Relaxed structures: Y6AlGaSe4

Biaxial strain was applied to Y6AlGaSe4 in the (001) plane. Positive strain is tensile. Indices refer to the conventional cell of the ordered crystal (C2/m). The atoms and the rest of the lattice relaxed, so that the only stress is the imposed one.

Y6AlGaSe4 (C2/m), relaxed in SCAN+rVV10 (VASP):
{"group": "C2/m", "cell": {"a": 7.039, "b": 12.725, "c": 7.05, "beta": 111.31}, "sites": [["Al", "2c", 0, 0, 0.5], ["Ga", "2b", 0, 0.5, 0], ["Se", "4g", 0, 0.1678, 0], ["Se", "4h", 0, 0.3313, 0.5], ["Y", "4i", 0.2461, 0.5, 0.7524], ["Y", "8j", 0.247, 0.333, 0.2475]]}

Y6AlGaSe4 (C2/m), relaxed in LDA (CP2K):
{"group": "C2/m", "cell": {"a": 6.904, "b": 12.436, "c": 6.914, "beta": 111.17}, "sites": [["Al", "2b", 0, 0.5, 0], ["Ga", "2c", 0, 0, 0.5], ["Se", "4g", 0, 0.1677, 0], ["Se", "4h", 0, 0.3337, 0.5], ["Y", "4i", 0.2455, 0, 0.2522], ["Y", "8j", 0.2472, 0.1696, 0.7475]]}

Y6AlGaSe4 (C2/m), +0.5% biaxial strain in the (001) plane, relaxed in r2SCAN (our DFT code):
{"group": "C2/m", "cell": {"a": 7.119, "b": 12.824, "c": 7.067, "beta": 111.4}, "sites": [["Al", "2b", 0, 0.5, 0], ["Ga", "2c", 0, 0, 0.5], ["Se", "4g", 0, 0.1689, 0], ["Se", "4h", 0, 0.3318, 0.5], ["Y", "4i", 0.246, 0, 0.2523], ["Y", "8j", 0.2475, 0.1664, 0.748]]}

Y6AlGaSe4 (C2/m), +0.5% biaxial strain in the (001) plane, relaxed in PBEsol (our DFT code):
{"group": "C2/m", "cell": {"a": 7.013, "b": 12.653, "c": 6.961, "beta": 111.49}, "sites": [["Al", "2c", 0, 0, 0.5], ["Ga", "2b", 0, 0.5, 0], ["Se", "4g", 0, 0.1665, 0], ["Se", "4h", 0, 0.3323, 0.5], ["Y", "4i", 0.2457, 0.5, 0.7522], ["Y", "8j", 0.2473, 0.3301, 0.2477]]}

Y6AlGaSe4 (C2/m), +0.5% biaxial strain in the (001) plane, relaxed in HSE06 (our DFT code):
{"group": "C2/m", "cell": {"a": 7.101, "b": 12.827, "c": 7.047, "beta": 111.65}, "sites": [["Al", "2b", 0, 0.5, 0], ["Ga", "2c", 0, 0, 0.5], ["Se", "4g", 0, 0.1687, 0], ["Se", "4h", 0, 0.3319, 0.5], ["Y", "4i", 0.2465, 0, 0.2521], ["Y", "8j", 0.2478, 0.1673, 0.7483]]}

Y6AlGaSe4 (C2/m), +1% biaxial strain in the (001) plane, relaxed in r2SCAN (our DFT code):
{"group": "C2/m", "cell": {"a": 7.154, "b": 12.887, "c": 7.043, "beta": 111.59}, "sites": [["Al", "2c", 0, 0, 0.5], ["Ga", "2b", 0, 0.5, 0], ["Se", "4g", 0, 0.1683, 0], ["Se", "4h", 0, 0.331, 0.5], ["Y", "4i", 0.2461, 0.5, 0.7525], ["Y", "8j", 0.2475, 0.3337, 0.248]]}

Y6AlGaSe4 (C2/m), +1% biaxial strain in the (001) plane, relaxed in PBEsol (our DFT code):
{"group": "C2/m", "cell": {"a": 7.048, "b": 12.716, "c": 6.932, "beta": 111.68}, "sites": [["Al", "2b", 0, 0.5, 0], ["Ga", "2c", 0, 0, 0.5], ["Se", "4g", 0, 0.1677, 0], ["Se", "4h", 0, 0.3335, 0.5], ["Y", "4i", 0.2457, 0, 0.2523], ["Y", "8j", 0.2473, 0.1698, 0.7478]]}

Y6AlGaSe4 (C2/m), +1% biaxial strain in the (001) plane, relaxed in HSE06 (our DFT code):
{"group": "C2/m", "cell": {"a": 7.136, "b": 12.891, "c": 7.022, "beta": 111.84}, "sites": [["Al", "2c", 0, 0, 0.5], ["Ga", "2b", 0, 0.5, 0], ["Se", "4g", 0, 0.1682, 0], ["Se", "4h", 0, 0.3312, 0.5], ["Y", "4i", 0.2465, 0.5, 0.7522], ["Y", "8j", 0.2478, 0.3328, 0.2483]]}

Y6AlGaSe4 (C2/m), +1.5% biaxial strain in the (001) plane, relaxed in r2SCAN (our DFT code):
{"group": "C2/m", "cell": {"a": 7.19, "b": 12.951, "c": 7.018, "beta": 111.77}, "sites": [["Al", "2b", 0, 0.5, 0], ["Ga", "2c", 0, 0, 0.5], ["Se", "4g", 0, 0.169, 0], ["Se", "4h", 0, 0.3316, 0.5], ["Y", "4i", 0.2461, 0, 0.2525], ["Y", "8j", 0.2475, 0.1662, 0.7481]]}

Y6AlGaSe4 (C2/m), +1.5% biaxial strain in the (001) plane, relaxed in PBEsol (our DFT code):
{"group": "C2/m", "cell": {"a": 7.082, "b": 12.779, "c": 6.904, "beta": 111.87}, "sites": [["Al", "2c", 0, 0, 0.5], ["Ga", "2b", 0, 0.5, 0], ["Se", "4g", 0, 0.1666, 0], ["Se", "4h", 0, 0.3322, 0.5], ["Y", "4i", 0.2457, 0.5, 0.7524], ["Y", "8j", 0.2473, 0.3302, 0.2478]]}

Y6AlGaSe4 (C2/m), +1.5% biaxial strain in the (001) plane, relaxed in SCAN+rVV10 (VASP):
{"group": "C2/m", "cell": {"a": 7.145, "b": 12.914, "c": 6.978, "beta": 111.83}, "sites": [["Al", "2c", 0, 0, 0.5], ["Ga", "2b", 0, 0.5, 0], ["Se", "4g", 0, 0.1683, 0], ["Se", "4h", 0, 0.3309, 0.5], ["Y", "4i", 0.2472, 0.5, 0.7533], ["Y", "8j", 0.2462, 0.3335, 0.2477]]}

Y6AlGaSe4 (C2/m), +1.5% biaxial strain in the (001) plane, relaxed in HSE06 (our DFT code):
{"group": "C2/m", "cell": {"a": 7.171, "b": 12.955, "c": 6.997, "beta": 112.03}, "sites": [["Al", "2b", 0, 0.5, 0], ["Ga", "2c", 0, 0, 0.5], ["Se", "4g", 0, 0.1689, 0], ["Se", "4h", 0, 0.3317, 0.5], ["Y", "4i", 0.2465, 0, 0.2523], ["Y", "8j", 0.2478, 0.1671, 0.7484]]}

Y6AlGaSe4 (C2/m), +1.5% biaxial strain in the (001) plane, relaxed in LDA (CP2K):
{"group": "C2/m", "cell": {"a": 7.008, "b": 12.62, "c": 6.83, "beta": 111.74}, "sites": [["Al", "2c", 0, 0, 0.5], ["Ga", "2b", 0, 0.5, 0], ["Se", "4g", 0, 0.1665, 0], ["Se", "4h", 0, 0.3322, 0.5], ["Y", "4i", 0.2455, 0.5, 0.7525], ["Y", "8j", 0.2472, 0.3304, 0.2477]]}

Y6AlGaSe4 (C2/m), +1.5% biaxial strain in the (001) plane, other dimensions held, relaxed in r2SCAN (our DFT code):
{"group": "C2/m", "cell": {"a": 7.19, "b": 12.951, "c": 7.105, "beta": 111.5}, "sites": [["Al", "2b", 0, 0.5, 0], ["Ga", "2c", 0, 0, 0.5], ["Se", "4g", 0, 0.1692, 0], ["Se", "4h", 0, 0.3315, 0.5], ["Y", "4i", 0.246, 0, 0.2525], ["Y", "8j", 0.2474, 0.1658, 0.748]]}

Y6AlGaSe4 (C2/m), +1.5% biaxial strain in the (001) plane, other dimensions held, relaxed in PBEsol (our DFT code):
{"group": "C2/m", "cell": {"a": 7.082, "b": 12.779, "c": 7.003, "beta": 111.59}, "sites": [["Al", "2c", 0, 0, 0.5], ["Ga", "2b", 0, 0.5, 0], ["Se", "4g", 0, 0.1668, 0], ["Se", "4h", 0, 0.3321, 0.5], ["Y", "4i", 0.2457, 0.5, 0.7524], ["Y", "8j", 0.2472, 0.3304, 0.2477]]}

Y6AlGaSe4 (C2/m), +1.5% biaxial strain in the (001) plane, other dimensions held, relaxed in HSE06 (our DFT code):
{"group": "C2/m", "cell": {"a": 7.171, "b": 12.955, "c": 7.086, "beta": 111.76}, "sites": [["Al", "2c", 0, 0, 0.5], ["Ga", "2b", 0, 0.5, 0], ["Se", "4g", 0, 0.1685, 0], ["Se", "4h", 0, 0.331, 0.5], ["Y", "4i", 0.2465, 0.5, 0.7522], ["Y", "8j", 0.2478, 0.3332, 0.2483]]}
